Relaxed structures: VNbO4

In VNbO4, one O atom in 20 (next to 1 Nb and 2 V) was replaced by N, P or S. All runs used one cell of 30 atoms, in which the atoms and the lattice relaxed.

VNbO4 (I-4m2), spin-polarized, relaxed in r2SCAN:
{"group": "I-4m2", "cell": {"a": 3.879, "c": 9.675}, "sites": [["Nb", "2d", 0, 0.5, 0.75], ["O", "4e", 0, 0, 0.2867], ["O", "4f", 0, 0.5, 0.5427], ["V", "2b", 0, 0, 0.5]]}

N substituting for O (next to 1 Nb and 2 V) in VNbO4 (I-4m2), 1 in 20, spin-polarized, relaxed in r2SCAN:
30
Lattice="-2.8703 -5.5698 -4.7117 2.8703 5.5698 -4.7117 5.4564 -2.6427 -4.7117" pbc="T T T"
O 4.083 -2.648 -11.418
O 6.855 0.178 -11.45
O 2.588 -6.794 -9.743
O 2.755 -1.361 -9.743
O 5.542 1.492 -9.595
N 2.671 -4.078 -9.363
V 1.378 0.028 -9.396
V 6.849 0.248 -9.413
V 3.932 -2.778 -9.314
O 5.514 -1.259 -9.042
O 1.225 -5.506 -7.446
O 4.118 -2.65 -7.446
O 4.16 2.819 -7.382
Nb 2.671 -4.078 -7.337
O 1.378 0.028 -7.332
Nb 5.538 -1.211 -7.161
Nb -0.003 -1.349 -7.059
Nb 2.76 1.406 -7.059
O 1.358 -2.764 -6.738
O 4.13 0.062 -6.706
O -0.061 -1.377 -5.069
O 2.818 1.434 -5.069
V 1.364 -2.834 -4.701
V 4.281 0.192 -4.603
O -0.104 -4.156 -4.318
O 2.7 -1.327 -4.33
O 2.861 4.213 -4.318
O 1.466 2.808 -2.671
Nb 2.675 -1.375 -2.449
O 1.378 0.028 -1.998

N substituting for O (next to 1 Nb and 2 V) in VNbO4 (I-4m2), 1 in 20, spin-polarized, relaxed in PBEsol:
30
Lattice="-2.8436 -5.5374 -4.6448 2.8436 5.5374 -4.6448 5.4474 -2.6488 -4.6448" pbc="T T T"
O 6.834 0.16 -11.268
O 4.082 -2.638 -11.247
O 2.62 -6.811 -9.537
O 2.732 -1.328 -9.537
O 5.519 1.468 -9.445
N 2.676 -4.069 -9.272
V 1.374 0.024 -9.273
V 6.844 0.246 -9.274
V 3.904 -2.752 -9.213
O 5.516 -1.246 -8.956
O 1.237 -5.486 -7.304
O 4.115 -2.652 -7.304
O 1.374 0.024 -7.28
O 4.134 2.796 -7.28
Nb 2.676 -4.069 -7.247
Nb 5.491 -1.257 -7.081
Nb -0.011 -1.358 -6.936
Nb 2.759 1.406 -6.936
O 1.361 -2.761 -6.623
O 4.113 0.037 -6.602
O -0.027 -1.372 -4.972
O 2.775 1.42 -4.972
V 1.352 -2.847 -4.63
V 4.291 0.151 -4.569
O -0.098 -4.126 -4.299
O 2.679 -1.355 -4.311
O 2.846 4.174 -4.299
O 1.458 2.789 -2.635
Nb 2.704 -1.344 -2.436
O 1.374 0.024 -1.953

P substituting for O (next to 1 Nb and 2 V) in VNbO4 (I-4m2), 1 in 20, spin-polarized, relaxed in r2SCAN:
30
Lattice="-2.9226 -5.6052 -4.7828 2.9449 5.6325 -4.8292 5.468 -2.5904 -4.8115" pbc="T T T"
O 4.205 -2.512 -11.729
O 6.862 0.292 -11.626
O 2.891 -1.191 -9.972
P 2.653 -4.051 -9.833
O 5.574 1.568 -9.659
V 1.373 0.08 -9.59
V 6.885 0.338 -9.566
V 4.16 -2.589 -9.446
O 0.063 -1.425 -9.185
O 5.563 -1.16 -9.149
O 1.135 -5.469 -7.561
O 4.165 -2.614 -7.585
Nb 2.663 -4.029 -7.508
O 1.383 0.084 -7.544
O 4.211 2.887 -7.478
Nb 0.056 -1.309 -7.224
Nb 5.57 -1.094 -7.24
Nb 2.768 1.489 -7.238
Nb 5.636 4.289 -7.229
O 4.022 0.038 -6.943
O 1.388 -2.734 -6.788
O 5.349 -1.289 -5.19
O 0.049 -1.248 -5.203
O 2.708 1.391 -5.235
V 1.336 -2.826 -4.729
V 4.021 0.056 -4.663
O -0.238 -4.066 -4.374
O 2.645 -1.343 -4.323
O 1.502 2.863 -2.675
O 1.374 0.059 -2.015

P substituting for O (next to 1 Nb and 2 V) in VNbO4 (I-4m2), 1 in 20, spin-polarized, relaxed in PBEsol (doubtful):
30
Lattice="-2.9326 -5.6033 -4.7002 2.9321 5.6032 -4.6998 5.437 -2.588 -4.6998" pbc="T T T"
O 4.183 -2.503 -11.432
O 6.82 0.259 -11.333
O 2.421 -6.906 -9.707
P 2.618 -4.047 -9.682
O 2.815 -1.187 -9.706
V 1.366 0.05 -9.376
O 5.55 1.557 -9.423
V 4.102 -2.587 -9.255
V 6.851 0.319 -9.319
O 5.516 -1.146 -9.005
O 1.118 -5.468 -7.386
Nb 2.618 -4.047 -7.35
O 4.118 -2.626 -7.384
O 1.365 0.048 -7.412
O 6.908 0.265 -7.266
O 4.192 2.847 -7.267
Nb -0.006 -1.363 -7.075
Nb 5.486 -1.154 -7.102
Nb 2.735 1.458 -7.074
O 3.985 0.012 -6.731
O 1.348 -2.75 -6.633
O 0.042 -1.279 -5.048
O 2.69 1.377 -5.048
V 1.317 -2.809 -4.619
V 4.067 0.096 -4.555
O -0.237 -4.057 -4.331
O 2.652 -1.344 -4.304
O 2.969 4.155 -4.331
Nb 2.681 -1.338 -2.4
O 1.366 0.049 -1.976

S substituting for O (next to 1 Nb and 2 V) in VNbO4 (I-4m2), 1 in 20, spin-polarized, relaxed in r2SCAN:
30
Lattice="-2.839 -5.5665 -4.8953 2.839 5.5665 -4.8953 5.4993 -2.6939 -4.8953" pbc="T T T"
O 4.234 -2.611 -11.9
O 2.827 -1.2 -10.241
O 5.553 1.454 -10.174
V 4.341 -2.521 -9.86
S 2.714 -4.112 -9.692
V 1.384 0.018 -9.729
O 0.053 -1.472 -9.337
O 5.563 -1.186 -9.304
O 1.384 0.018 -7.817
O 1.295 -5.494 -7.723
O 4.133 -2.73 -7.723
O 6.901 0.139 -7.619
O 4.204 2.769 -7.619
Nb -0.05 -6.868 -7.328
Nb 2.714 -4.112 -7.306
Nb -0.031 -1.418 -7.343
Nb 5.478 -1.356 -7.328
Nb 2.799 1.454 -7.343
O 4.033 -0.047 -7.005
O 1.333 -2.771 -6.911
O 1.435 2.806 -6.911
O 5.44 -1.458 -5.345
O 0.145 -1.237 -5.34
O 2.622 1.273 -5.34
V 3.926 -0.137 -4.965
V 1.289 -2.803 -4.84
V 1.479 2.839 -4.84
O -0.124 -4.058 -4.442
O 2.704 -1.472 -4.408
O 1.384 0.018 -2.106

S substituting for O (next to 1 Nb and 2 V) in VNbO4 (I-4m2), 1 in 20, spin-polarized, relaxed in PBEsol:
30
Lattice="-2.7954 -5.5196 -4.8478 2.7954 5.5196 -4.8478 5.4823 -2.7056 -4.8478" pbc="T T T"
Nb 2.764 -1.331 -12.088
O 4.225 -2.617 -11.755
O 2.836 -1.219 -10.115
O 5.515 1.418 -10.068
V 4.328 -2.545 -9.748
V 1.376 0.011 -9.678
S 2.719 -4.102 -9.632
O 5.538 -1.2 -9.243
O 1.312 -5.467 -7.686
O 4.126 -2.737 -7.686
O 1.376 0.011 -7.717
O 6.859 0.101 -7.58
O 4.171 2.735 -7.58
Nb -0.002 -1.382 -7.266
Nb 2.754 1.403 -7.266
Nb 2.719 -4.102 -7.235
Nb 5.471 -1.353 -7.24
O 4.009 -0.066 -6.907
O 1.348 -2.752 -6.817
O 1.404 2.773 -6.817
O 5.398 -1.465 -5.268
O 0.144 -1.25 -5.266
O 2.608 1.272 -5.266
V 3.906 -0.139 -4.9
V 1.312 -2.783 -4.802
V 1.44 2.805 -4.802
O -0.112 -4.05 -4.426
O 2.697 -1.484 -4.395
O 2.864 4.072 -4.426
O 1.376 0.011 -2.056
